Crystal record: Pr2CrIr5C2 (P4/mbm)

The starting structure is that of Sc2FeIr5B2 (P4/mbm), with Sc replaced by Pr, Fe replaced by Cr, and B replaced by C.

VASP relaxed the atoms and the lattice in PBE, with PBE PAW potentials (C, Cr_pv, Pr_3, Ir), a 520 eV cutoff, Gaussian smearing of 0.1 eV and 3×3×8 k-points along the computed cell's own vectors. The spins are collinear and spin–orbit coupling is left out, so no moment has an orbital part. An atom's moment is the part within a sphere round it, so the atoms' moments needn't add up to the cell's. In a test, such moments on V to Ni lay typically 0.2 to 0.4 μB from measured ordered moments. In a test, a search of spin orders like the one below ended with antiparallel spins for three in four known antiferromagnets, and with parallel ones for seven in eight ferromagnets.

Computing times, on virtual CPUs of a shared Intel Xeon server
Method | k-points | Work | Runs | Total CPU time
PBE (VASP) | 3×3×8 | 1 cell of 20 atoms, relaxed | 9 | 3.7 h
A total includes any relaxation, mostly from another method's geometry, and further runs for band edges, spin states, other properties or references, whose cells and meshes can differ.

A machine-learned potential finds that the relaxed structure, once disturbed, distorts and gains about 66 meV per atom or more. The 4f electrons of Pr are frozen in the core, as in Pr³⁺, so no computed moment includes theirs. By Hund's rules the free ion has 3.2 μB, from spin and orbit together, and a crystal's field can lower that. The PBE formation energy is against the pure elements, each relaxed by the same method, and has no fitted corrections. In a test on known compounds, such values lay typically 0.05 eV per atom from measured enthalpies, and over 0.18 in one case of ten.

The crystal is tetragonal (P4/mbm). Its 20-atom cell in JSON:
{"lattice_angstrom": [[9.5814, 0.0, 0.0], [0.0, 9.5814, 0.0], [0.0, 0.0, 3.3358]], "species": ["C", "C", "C", "C", "Cr", "Cr", "Pr", "Pr", "Pr", "Pr", "Ir", "Ir", "Ir", "Ir", "Ir", "Ir", "Ir", "Ir", "Ir", "Ir"], "fractional": [[0.3839, 0.8839, 0.0], [0.8839, 0.6161, 0.0], [0.1161, 0.3839, 0.0], [0.6161, 0.1161, 0.0], [0.0, 0.0, 0.0], [0.5, 0.5, 0.0], [0.1809, 0.6809, 0.0], [0.8191, 0.3191, 0.0], [0.3191, 0.1809, 0.0], [0.6809, 0.8191, 0.0], [0.5, 0.0, 0.5], [0.7239, 0.5667, 0.5], [0.5667, 0.2761, 0.5], [0.4333, 0.7239, 0.5], [0.2761, 0.4333, 0.5], [0.0, 0.5, 0.5], [0.9333, 0.7761, 0.5], [0.7761, 0.0667, 0.5], [0.2239, 0.9333, 0.5], [0.0667, 0.2239, 0.5]]}

Spin moments in μB, without the 4f electrons of Pr, in the same order of atoms:
PBE: 0.00 0.00 0.00 0.00 2.94 −2.94 0.00 0.00 0.00 0.00 0.00 −0.03 −0.03 −0.03 −0.03 0.00 0.03 0.03 0.03 0.03

Net spin moment of the 20-atom cell, without the 4f electrons of Pr: PBE gives 0.00 μB
Formation energy: PBE gives 0.131 eV/atom
Volume: PBE gives 15.31 Å³ per atom

In PBE the state given has antiparallel spins that cancel, and no gap or one of under 0.1 eV. Its spins started with sizes of 3 μB on Cr. The crystal was first relaxed from a start with parallel spins, and one other pattern of signs was then tried at that geometry. That lay 45 meV per atom of Cr below the first state, so it was relaxed in its turn and is the one given. The first had parallel spins, with a net moment of 6.50 μB for this cell. An order that wasn't tried may lie lower. The relaxation kept the symmetry of the atoms and their starting spins. Any distortions of under 0.02 Å were then averaged out.

As the formation energy is positive, the crystal is unstable against its elements in this method.